Relaxed structures: WPt4

Superlattices of WPt4 and WIr4 were built with (001) interfaces. Each has n planes of Pt and then n of Ir, and n was varied. Each stands free: its atoms and lattice relaxed, so the two kinds of layer share one in-plane lattice. The two pure crystals are given unstrained, in the same structure.

WIr2Pt2 (P4/m), 1 + 1 superlattice, relaxed in PBEsol (VASP):
{"group": "P4/m", "cell": {"a": 6.153, "c": 3.877}, "sites": [["Ir", "4j", 0.204, 0.6021, 0], ["Pt", "4k", 0.1087, 0.2962, 0.5], ["W", "1a", 0, 0, 0], ["W", "1d", 0.5, 0.5, 0.5]]}

WIr2Pt2 (P4/n), 2 + 2 superlattice, relaxed in PBEsol (VASP):
{"group": "P4/n", "origin": 2, "cell": {"a": 6.159, "c": 7.753}, "sites": [["Ir", "8g", 0.043, 0.6495, 0.3825], ["Pt", "8g", 0.0473, 0.6441, 0.8713], ["W", "2c", 0.25, 0.25, 0.3789], ["W", "2c", 0.25, 0.25, 0.87]]}

WIr4 (I4/m), relaxed in r2SCAN (VASP):
{"group": "I4/m", "cell": {"a": 6.121, "c": 3.886}, "sites": [["Ir", "8h", 0.1038, 0.7031, 0.5], ["W", "2a", 0, 0, 0]]}

WIr4 (I4/m), relaxed in PBEsol (VASP):
{"group": "I4/m", "cell": {"a": 6.092, "c": 3.867}, "sites": [["Ir", "8h", 0.1034, 0.7029, 0.5], ["W", "2a", 0, 0, 0]]}
